Relaxed structures: InBi

The amount of Ge in InBi was varied, by putting it in place of one In atom in cells of 32, 16 and 8 atoms. In each cell the atoms and the lattice relaxed.

Ge substituting for In in InBi (P4/nmm), 6.25% Ge, relaxed in PBEsol (VASP):
{"group": "I-4m2", "cell": {"a": 9.817, "c": 19.289}, "sites": [["Bi", "8i", 0, 0.2359, 0.0952], ["Bi", "8i", 0, 0.2504, 0.5997], ["Bi", "8i", 0, 0.2511, 0.8496], ["Bi", "8i", 0, 0.2521, 0.3495], ["Ge", "2a", 0, 0, 0], ["In", "2b", 0, 0, 0.5], ["In", "2c", 0, 0.5, 0.25], ["In", "2d", 0, 0.5, 0.75], ["In", "4e", 0, 0, 0.251], ["In", "4f", 0, 0.5, 0.0016], ["In", "8g", 0.2477, 0.2477, 0.5], ["In", "8h", 0.2493, 0.2507, 0.25]]}

Ge substituting for In in InBi (P4/nmm), 12.5% Ge, relaxed in PBEsol (VASP):
{"group": "I-4m2", "cell": {"a": 9.825, "c": 9.558}, "sites": [["Bi", "8i", 0, 0.2351, 0.3075], ["Bi", "8i", 0, 0.2528, 0.7964], ["Ge", "2b", 0, 0, 0.5], ["In", "2a", 0, 0, 0], ["In", "4f", 0, 0.5, 0.0073], ["In", "8g", 0.2472, 0.2472, 0]]}

Ge substituting for In in InBi (P4/nmm), 25% Ge, relaxed in PBEsol (VASP):
{"group": "I-42m", "cell": {"a": 6.933, "c": 9.479}, "sites": [["Bi", "8i", 0.2335, 0.2335, 0.3061], ["Ge", "2b", 0, 0, 0.5], ["In", "2a", 0, 0, 0], ["In", "4c", 0, 0.5, 0]]}
